Relaxed structures: CaZnGe

Films of CaZnGe with (11-20) faces were cut to different thicknesses. Each has the bulk's composition, and bare surfaces. The in-plane lattice was held at the bulk's, and all atoms relaxed.

The (11-20) surface of CaZnGe (P-6m2), 4.2 Å film, relaxed in PBEsol (VASP):
18
Lattice="12.454 0 0 0 7.2996 0 0 0 15.1072" pbc="T T F"
Zn 6.227 1.013 6.52
Ca 4.257 3.611 6.519
Ca 8.197 3.611 6.519
Ge 6.227 5.921 6.484
Zn 2.501 6.258 6.493
Zn 9.953 6.258 6.493
Ge 2.196 1.351 6.587
Ge 10.258 1.351 6.587
Ca 0 3.475 6.942
Ca 0 7.125 8.165
Ge 2.196 5.001 8.52
Ge 10.258 5.001 8.52
Ge 6.227 2.271 8.623
Zn 2.501 2.608 8.614
Zn 9.953 2.608 8.614
Zn 6.227 4.663 8.587
Ca 4.257 7.261 8.588
Ca 8.197 7.261 8.588

The (11-20) surface of CaZnGe (P-6m2), 6.3 Å film, relaxed in PBEsol (VASP):
27
Lattice="12.454 0 0 0 7.2996 0 0 0 17.2143" pbc="T T F"
Ge 2.142 1.404 6.277
Ge 10.313 1.404 6.277
Ge 6.227 5.869 6.293
Zn 6.227 0.979 6.479
Ca 0 3.519 6.624
Ca 4.19 3.625 6.551
Ca 8.264 3.625 6.551
Zn 2.187 6.333 6.624
Zn 10.267 6.333 6.624
Ca 0 0.015 8.607
Zn 2.159 2.219 8.607
Zn 10.295 2.219 8.607
Ge 6.227 2.445 8.607
Ge 2.121 4.784 8.607
Ge 10.333 4.784 8.607
Zn 6.227 4.966 8.607
Ca 4.271 7.289 8.607
Ca 8.183 7.289 8.607
Ca 0 3.519 10.59
Zn 2.187 6.333 10.59
Zn 10.267 6.333 10.59
Zn 6.227 0.979 10.735
Ca 4.19 3.625 10.663
Ca 8.264 3.625 10.663
Ge 2.142 1.404 10.937
Ge 10.313 1.404 10.937
Ge 6.227 5.869 10.922

The (11-20) surface of CaZnGe (P-6m2), 8.4 Å film, relaxed in PBEsol (VASP):
36
Lattice="12.454 0 0 0 7.2996 0 0 0 19.3215" pbc="T T F"
Ge 6.227 5.871 6.344
Ge 2.239 1.395 6.411
Ge 10.215 1.395 6.411
Zn 6.227 0.925 6.603
Ca 0 3.428 6.627
Ca 4.185 3.637 6.597
Ca 8.269 3.637 6.597
Zn 2.261 6.352 6.638
Zn 10.193 6.352 6.638
Ge 6.227 2.457 8.54
Ge 2.1 4.813 8.514
Ge 10.354 4.813 8.514
Zn 2.115 2.355 8.649
Zn 10.339 2.355 8.649
Zn 6.227 4.931 8.6
Ca 0 7.295 8.605
Ca 4.203 0.017 8.693
Ca 8.251 0.017 8.693
Ca 4.203 3.667 10.628
Ca 8.251 3.667 10.628
Zn 6.227 1.281 10.722
Ca 0 3.646 10.717
Zn 2.115 6.005 10.673
Zn 10.339 6.005 10.673
Ge 2.1 1.163 10.807
Ge 10.354 1.163 10.807
Ge 6.227 6.107 10.782
Zn 2.261 2.702 12.684
Zn 10.193 2.702 12.684
Zn 6.227 4.574 12.718
Ca 0 7.078 12.694
Ca 4.185 7.287 12.725
Ca 8.269 7.287 12.725
Ge 2.239 5.045 12.911
Ge 10.215 5.045 12.911
Ge 6.227 2.221 12.977
